Relaxed structures: Sc2BiO

Films of Sc2BiO were cut with (001) or (100) faces. Each has the bulk's composition, and bare surfaces. Indices refer to the conventional cell of the ordered crystal (P4/nmm). The in-plane lattice was held at the bulk's, and all atoms relaxed.

Sc2BiO (P4/nmm), relaxed in r2SCAN+rVV10:
{"group": "P4/nmm", "origin": 2, "cell": {"a": 4.21, "c": 8.369}, "sites": [["Bi", "2c", 0.25, 0.25, 0.3126], ["O", "2c", 0.25, 0.25, 0.9324], ["Sc", "2a", 0.25, 0.75, 0], ["Sc", "2c", 0.25, 0.25, 0.6731]]}

The (001) surface of Sc2BiO (P4/nmm), 8.3 Å film, relaxed in r2SCAN:
8
Lattice="4.2233 0 0 0 4.2233 0 0 0 18.4145" pbc="T T F"
Bi 2.112 0 6.353
Sc 0 2.112 6.586
O 0 2.112 8.636
Sc 0 0 9.207
Sc 2.112 2.112 9.207
O 2.112 0 9.779
Sc 2.112 0 11.829
Bi 0 2.112 12.061

The (001) surface of Sc2BiO (P4/nmm), 8.3 Å film, relaxed in PBEsol:
8
Lattice="4.1915 0 0 0 4.1915 0 0 0 18.4145" pbc="T T F"
Bi 2.096 0 6.401
Sc 0 2.096 6.611
O 0 2.096 8.645
Sc 0 0 9.207
Sc 2.096 2.096 9.207
O 2.096 0 9.77
Sc 2.096 0 11.804
Bi 0 2.096 12.013

The (001) surface of Sc2BiO (P4/nmm), 8.3 Å film, relaxed in r2SCAN+rVV10:
8
Lattice="4.2099 0 0 0 4.2099 0 0 0 18.4145" pbc="T T F"
Bi 2.105 0 6.374
Sc 0 2.105 6.589
O 0 2.105 8.638
Sc 0 0 9.207
Sc 2.105 2.105 9.207
O 2.105 0 9.776
Sc 2.105 0 11.826
Bi 0 2.105 12.04

The (100) surface of Sc2BiO (P4/nmm), 10.5 Å film, relaxed in r2SCAN:
20
Lattice="4.2233 0 0 0 8.4094 0 0 0 21.3829" pbc="T T F"
Bi 2.112 5.83 6.233
Sc 0 8.342 6.469
O 2.112 0.648 6.606
Sc 2.112 2.673 6.634
Sc 0 5.703 8.395
O 0 7.856 8.544
Bi 0 2.666 8.61
Sc 2.112 8.376 8.605
O 2.112 0.557 10.691
Sc 2.112 2.701 10.691
Bi 2.112 5.786 10.691
Sc 0 8.351 10.691
Bi 0 2.666 12.772
O 0 7.856 12.839
Sc 2.112 8.376 12.777
Sc 0 5.703 12.988
Sc 2.112 2.673 14.749
O 2.112 0.648 14.776
Sc 0 8.342 14.914
Bi 2.112 5.83 15.15

The (100) surface of Sc2BiO (P4/nmm), 10.5 Å film, relaxed in PBEsol:
20
Lattice="4.1915 0 0 0 8.3113 0 0 0 21.3829" pbc="T T F"
Bi 2.096 5.778 6.281
Sc 0 8.245 6.512
O 2.096 0.672 6.581
Sc 2.096 2.683 6.72
Sc 0 5.622 8.448
Bi 0 2.602 8.645
O 0 7.766 8.557
Sc 2.096 8.286 8.605
O 2.096 0.513 10.691
Sc 2.096 2.649 10.691
Bi 2.096 5.697 10.691
Sc 0 8.232 10.691
Bi 0 2.602 12.738
O 0 7.766 12.826
Sc 2.096 8.286 12.778
Sc 0 5.622 12.935
Sc 2.096 2.683 14.663
O 2.096 0.672 14.801
Sc 0 8.245 14.871
Bi 2.096 5.778 15.102

The (100) surface of Sc2BiO (P4/nmm), 10.5 Å film, relaxed in r2SCAN+rVV10:
20
Lattice="4.2099 0 0 0 8.3676 0 0 0 21.3829" pbc="T T F"
Bi 2.105 5.801 6.255
Sc 0 8.295 6.471
O 2.105 0.644 6.608
Sc 2.105 2.669 6.637
Sc 0 5.668 8.418
O 0 7.817 8.549
Bi 0 2.644 8.617
Sc 2.105 8.337 8.606
O 2.105 0.555 10.691
Sc 2.105 2.698 10.691
Bi 2.105 5.759 10.691
Sc 0 8.317 10.691
Bi 0 2.644 12.766
O 0 7.817 12.834
Sc 2.105 8.337 12.776
Sc 0 5.668 12.965
Sc 2.105 2.669 14.746
O 2.105 0.644 14.775
Sc 0 8.295 14.912
Bi 2.105 5.801 15.128
